Relaxed structures: Ni3Sn

In Ni3Sn, every Sn atom was replaced by Zr or Pd. Each began in the structure of Ni3Sn, and the atoms and the lattice relaxed within its symmetry.

Ni3Zr (P63/mmc), relaxed in PBEsol:
{"group": "P6_3/mmc", "cell": {"a": 5.236, "c": 4.253}, "sites": [["Ni", "6h", 0.156, 0.312, 0.75], ["Zr", "2c", "1/3", "2/3", 0.25]]}

Ni3Pd (P63/mmc), spin-polarized, relaxed in PBEsol:
{"group": "P6_3/mmc", "cell": {"a": 5.078, "c": 4.137}, "sites": [["Ni", "6h", 0.1616, 0.3232, 0.75], ["Pd", "2c", "1/3", "2/3", 0.25]]}
